Relaxed structures: BaHfN2

In BaHfN2, every Ba atom was replaced by Ca or Pb. Each began in the structure of BaHfN2, and the atoms and the lattice relaxed within its symmetry.

BaHfN2 (P4/nmm), relaxed in HSE06 (VASP):
{"group": "P4/nmm", "origin": 2, "cell": {"a": 4.107, "c": 8.402}, "sites": [["Ba", "2c", 0.25, 0.25, 0.6508], ["Hf", "2c", 0.25, 0.25, 0.0859], ["N", "2a", 0.25, 0.75, 0], ["N", "2c", 0.25, 0.25, 0.3206]]}

BaHfN2 (P4/nmm), relaxed in PBEsol (VASP):
{"group": "P4/nmm", "origin": 2, "cell": {"a": 4.099, "c": 8.312}, "sites": [["Ba", "2c", 0.25, 0.25, 0.6514], ["Hf", "2c", 0.25, 0.25, 0.0854], ["N", "2a", 0.25, 0.75, 0], ["N", "2c", 0.25, 0.25, 0.3232]]}

BaHfN2 (P4/nmm), relaxed in MS2 (GPAW):
{"group": "P4/nmm", "origin": 2, "cell": {"a": 4.128, "c": 8.374}, "sites": [["Ba", "2c", 0.25, 0.25, 0.6521], ["Hf", "2c", 0.25, 0.25, 0.0851], ["N", "2a", 0.25, 0.75, 0], ["N", "2c", 0.25, 0.25, 0.3221]]}

BaHfN2 (P4/nmm), relaxed in vdW-DF-cx (SIESTA):
{"group": "P4/nmm", "origin": 2, "cell": {"a": 4.126, "c": 8.331}, "sites": [["Ba", "2c", 0.25, 0.25, 0.6537], ["Hf", "2c", 0.25, 0.25, 0.0859], ["N", "2a", 0.25, 0.75, 0], ["N", "2c", 0.25, 0.25, 0.3237]]}

CaHfN2 (P4/nmm), relaxed in MS2 (GPAW):
{"group": "P4/nmm", "origin": 2, "cell": {"a": 3.928, "c": 8.138}, "sites": [["Ca", "2c", 0.25, 0.25, 0.631], ["Hf", "2c", 0.25, 0.25, 0.0988], ["N", "2a", 0.25, 0.75, 0], ["N", "2c", 0.25, 0.25, 0.3459]]}

CaHfN2 (P4/nmm), relaxed in vdW-DF-cx (SIESTA):
{"group": "P4/nmm", "origin": 2, "cell": {"a": 3.921, "c": 8.115}, "sites": [["Ca", "2c", 0.25, 0.25, 0.6315], ["Hf", "2c", 0.25, 0.25, 0.0996], ["N", "2a", 0.25, 0.75, 0], ["N", "2c", 0.25, 0.25, 0.3472]]}

PbHfN2 (P4/nmm), unstable to distortion according to a learned potential, relaxed in HSE06 (VASP):
{"group": "P4/nmm", "origin": 2, "cell": {"a": 4.013, "c": 7.922}, "sites": [["Hf", "2c", 0.25, 0.25, 0.0964], ["N", "2a", 0.25, 0.75, 0], ["N", "2c", 0.25, 0.25, 0.3523], ["Pb", "2c", 0.25, 0.25, 0.636]]}

PbHfN2 (P4/nmm), unstable to distortion according to a learned potential, relaxed in PBEsol (VASP):
{"group": "P4/nmm", "origin": 2, "cell": {"a": 3.989, "c": 7.927}, "sites": [["Hf", "2c", 0.25, 0.25, 0.097], ["N", "2a", 0.25, 0.75, 0], ["N", "2c", 0.25, 0.25, 0.3529], ["Pb", "2c", 0.25, 0.25, 0.6387]]}

PbHfN2 (P4/nmm), unstable to distortion according to a learned potential, relaxed in MS2 (GPAW):
{"group": "P4/nmm", "origin": 2, "cell": {"a": 4.002, "c": 7.932}, "sites": [["Hf", "2c", 0.25, 0.25, 0.0975], ["N", "2a", 0.25, 0.75, 0], ["N", "2c", 0.25, 0.25, 0.3547], ["Pb", "2c", 0.25, 0.25, 0.6383]]}

PbHfN2 (P4/nmm), unstable to distortion according to a learned potential, relaxed in vdW-DF-cx (SIESTA):
{"group": "P4/nmm", "origin": 2, "cell": {"a": 4.012, "c": 8.004}, "sites": [["Hf", "2c", 0.25, 0.25, 0.0969], ["N", "2a", 0.25, 0.75, 0], ["N", "2c", 0.25, 0.25, 0.3503], ["Pb", "2c", 0.25, 0.25, 0.6416]]}

PbHfN2 (P4/nmm), held on the lattice of BaHfN2, relaxed in HSE06 (VASP):
{"group": "P4/nmm", "origin": 2, "cell": {"a": 4.108, "c": 8.401}, "sites": [["Hf", "2c", 0.25, 0.25, 0.0934], ["N", "2a", 0.25, 0.75, 0], ["N", "2c", 0.25, 0.25, 0.3398], ["Pb", "2c", 0.25, 0.25, 0.6224]]}

PbHfN2 (P4/nmm), held on the lattice of BaHfN2, relaxed in PBEsol (VASP):
{"group": "P4/nmm", "origin": 2, "cell": {"a": 4.099, "c": 8.312}, "sites": [["Hf", "2c", 0.25, 0.25, 0.0926], ["N", "2a", 0.25, 0.75, 0], ["N", "2c", 0.25, 0.25, 0.3405], ["Pb", "2c", 0.25, 0.25, 0.626]]}

PbHfN2 (P4/nmm), held on the lattice of BaHfN2, relaxed in r2SCAN (VASP):
{"group": "P4/nmm", "origin": 2, "cell": {"a": 4.122, "c": 8.401}, "sites": [["Hf", "2c", 0.25, 0.25, 0.0927], ["N", "2a", 0.25, 0.75, 0], ["N", "2c", 0.25, 0.25, 0.3389], ["Pb", "2c", 0.25, 0.25, 0.6231]]}

PbHfN2 (P4/nmm), held on the lattice of BaHfN2, relaxed in MS2 (GPAW):
{"group": "P4/nmm", "origin": 2, "cell": {"a": 4.127, "c": 8.374}, "sites": [["Hf", "2c", 0.25, 0.25, 0.0927], ["N", "2a", 0.25, 0.75, 0], ["N", "2c", 0.25, 0.25, 0.341], ["Pb", "2c", 0.25, 0.25, 0.6231]]}

PbHfN2 (P4/nmm), held on the lattice of BaHfN2, relaxed in vdW-DF-cx (SIESTA):
{"group": "P4/nmm", "origin": 2, "cell": {"a": 4.126, "c": 8.33}, "sites": [["Hf", "2c", 0.25, 0.25, 0.0925], ["N", "2a", 0.25, 0.75, 0], ["N", "2c", 0.25, 0.25, 0.3391], ["Pb", "2c", 0.25, 0.25, 0.6318]]}
